Crystal record: Ga2In5As2Sb5 (R3m)

Ga2In5As2Sb5 was modelled from Ga2Al5As2Sb5 (R3m; itself made from AlSb by substitution) by replacing Al by In.

How was it computed?
VASP relaxed the cell in r2SCAN, with PBE PAW potentials (Ga_d, As, In_d, Sb), a 520 eV cutoff, Gaussian smearing of 0.1 eV. A copy was also relaxed with PBEsol (VASP) and the machine-learned potential PET-OMat-S.

Computing times, on virtual CPUs of a shared AMD EPYC server
Method | k-points | One run
r2SCAN (VASP) | 6×6×6 | 3.2 min on 16 CPUs
PBEsol (VASP) | 6×6×6 | 3.8 min on 8 CPUs
TASK (VASP) | 6×6×6 | 19 min on 8 CPUs
HSE06 (VASP) | 4×4×4 | 2.3 h on 16 CPUs
PET-OMat-S | n/a | under 1 s on 1 CPU
One run is the wall time to compute the 14-atom cell from scratch, at fixed geometry with those k-points, plus any analysis of its bands, orbitals and charges, which differs between methods.

Where are the atoms?
data_Ga2In5As2Sb5
_symmetry_space_group_name_H-M 'R3m'
_symmetry_Int_Tables_number 160
_cell_length_a 4.465
_cell_length_b 4.465
_cell_length_c 76.618
_cell_angle_alpha 90
_cell_angle_beta 90
_cell_angle_gamma 120
loop_
_atom_site_label
_atom_site_fract_x
_atom_site_fract_y
_atom_site_fract_z
In1 0 0 0.2888
In2 0 0 0.5715
In3 0 0 0.8541
In4 0 0 0.1424
In5 0 0 0.7128
Ga1 0 0 0.0033
Ga2 0 0 0.4275
As1 0 0 0.1769
As2 0 0 0.0354
Sb1 0 0 0.3257
Sb2 0 0 0.6084
Sb3 0 0 0.8912
Sb4 0 0 0.4621
Sb5 0 0 0.7499

What does the calculation predict?
Property | r2SCAN | PBEsol | PET-OMat-S
Formation energy (eV/atom) | −0.256 | −0.099 | −0.139
Volume per atom (Å³) | 31.50 | 31.06 | 32.68
Bulk modulus (GPa) | n/a | n/a | 41

It has no band gap in r2SCAN.

What is known of its stability?
At 0 K, PET-OMat-S finds no imaginary vibration in a supercell of 56 atoms.